CrSiO3 (Pmma)

This crystal was derived from CuSiO3 (Pmma) by replacing Cu by Zn, then replacing Zn by Cr.

The geometry is from r2SCAN+rVV10 (VASP, 520 eV cutoff) under symmetry constraints. Single-point runs followed with the hybrid HSE06 (VASP). Values from rev-vdW-DF2 (VASP) follow a separate relaxation.

Computing times, on virtual CPUs of a shared Intel Xeon server
Method | k-points | One run
r2SCAN+rVV10 (VASP) | 4×11×7 | not given
rev-vdW-DF2 (VASP) | 4×11×7 | not given
r2SCAN (VASP) | 4×11×7 | not given
DD-r2SCANH (VASP) | 2×6×4 | not given
HSE06 (VASP) | 2×6×4 | not given
PBEsol+DMFT (w2dynamics) | 12×8×4 | 9.2 min on 8 CPUs
One run is the wall time to compute the 10-atom cell from scratch, at fixed geometry with those k-points, plus any analysis of its bands, orbitals and charges, which differs between methods. One run of DD-r2SCANH (VASP) leaves out the run for its permittivity. DMFT's k-points and times are for primitive cells, which can have fewer atoms, and one run covers its bands and all the iterations of its loop.

Bulk CrSiO3 was computed with parallel spins. At its relaxed geometry under rev-vdW-DF2, one antiparallel start ends about 125 meV per magnetic atom lower, so the moment, gap and stability given are not the ground state's.

Property | Method and value
Band gap (eV) | r2SCAN+rVV10 gives 1.53, HSE06 gives 3.06, rev-vdW-DF2 gives 0.63
Formation energy (eV/atom) | r2SCAN+rVV10 gives −2.555, rev-vdW-DF2 gives −2.281
Spin moment per atom (μB) | r2SCAN+rVV10 gives 0.80, HSE06 gives 0.80, rev-vdW-DF2 gives 0.80
Volume per atom (Å³) | r2SCAN+rVV10 gives 11.92, rev-vdW-DF2 gives 12.27

In r2SCAN+rVV10 the valence edge is mainly Cr d; the conduction edge is mainly Cr d and O s. The hybrid DD-r2SCANH in the program VASP disagrees on the band gap, giving 4.45 eV. The Bethe-Salpeter method HSE06+BSE in the program VASP has no result, as its attraction between an electron and a hole came out nearly as large as the gap, or larger. Dynamical mean-field theory (PBEsol+DMFT in w2dynamics; U = 5.7 eV and J = 0.7 eV on Cr d; a static U of 8 eV on O p) describes the paramagnet at 600 K. Such results depend on U and J, and a gap is typically 0.6 eV off. The paramagnet is an insulator, whose states are 87% Cr d just below the gap and 78% just above. It has a gap of about 3.6 eV and unscreened d moments of up to 3.9 μB.

The crystal is orthorhombic (Pmma). Its primitive cell in POSCAR format:
CrSiO3
1.0
9.3685 0 0
0 2.8926 0
0 0 4.3992
O Si Cr
6 2 2
Direct
0.25 0 0.6058
0.75 0 0.3942
0.1059 0.5 0.2115
0.8941 0.5 0.7885
0.3941 0.5 0.2115
0.6059 0.5 0.7885
0.25 0.5 0.4126
0.75 0.5 0.5874
0 0 0
0.5 0 0